Crystal record: Sr3Tl6AsP5 (Cm)

Sr3Tl6AsP5 was modelled from SrAl2As2 (R-3m) by replacing Al by Tl, then replacing 83.3% of the As by P in an ordered pattern.

Method
VASP relaxed the cell in r2SCAN, with PBE PAW potentials (P, As, Sr_sv, Tl_d), a 450 eV cutoff, Gaussian smearing of 0.1 eV. A copy was also relaxed with PBEsol (Quantum ESPRESSO) and the machine-learned potential PET-OMAD-S.

Computing times, on virtual CPUs of a shared AMD EPYC server
Method | k-points | One run
r2SCAN (VASP) | 5×5×4 | not given
PBEsol (Quantum ESPRESSO) | 5×5×4 | 6.7 min on 16 CPUs
PET-OMAD-S | n/a | under 1 s on 1 CPU
One run is the wall time to compute the 15-atom cell from scratch, at fixed geometry with those k-points, plus any analysis of its bands, orbitals and charges, which differs between methods.

The formation energy's elemental references include orthorhombic P.

Structure
The crystal is monoclinic (Cm). Its primitive cell in POSCAR format:
Sr3Tl6AsP5
1.0
0.0004 7.3721 0.0002
-6.3838 3.6857 0.0005
-2.1284 1.2288 9.023
Tl P As Sr
6 5 1 3
Direct
0.9915 0.5524 0.3428
0.3333 0.8941 0.3433
0.6751 0.2106 0.3428
0.6674 0.113 0.6589
0.9993 0.447 0.6589
0.3333 0.781 0.6593
0.3333 0.0709 0.7888
0.6653 0.4042 0.7887
0.0014 0.7361 0.7887
0.6668 0.9296 0.2106
0.9999 0.2631 0.2106
0.3333 0.5958 0.2135
0.9973 0.0035 0.9974
0.3333 0.3312 0.9982
0.6694 0.6675 0.9974

Sr has 1 As at 3.15 and 5 P at 3.08 to 3.11 Å.

Properties
Formation energy (eV/atom): r2SCAN gives −0.478, PBEsol gives −0.374, PET-OMAD-S gives −0.376
Volume per atom (Å³): r2SCAN gives 28.31, PBEsol gives 27.42, PET-OMAD-S gives 27.54
Bulk modulus (GPa): PET-OMAD-S gives 44

It has no band gap in r2SCAN.

Stability
At 0 K, PET-OMAD-S finds no imaginary vibration in a supercell of 60 atoms.